Relaxed structures: BiSbSe3

In a sheet of BiSbSe3, every Se atom was replaced by S or Te. Each began in the structure of BiSbSe3, and the atoms and the in-plane lattice relaxed within its symmetry.

A sheet of BiSbS3, held on the lattice of BiSbSe3, relaxed in PBEsol (GPAW):
5
Lattice="4.0488 0 0 -2.0244 3.5064 0 0 0 19.9189" pbc="T T F"
S 2.024 1.169 6.811
Sb 0 2.338 8.14
S 0 0 9.862
Bi 2.024 1.169 11.69
S 0 2.338 13.108
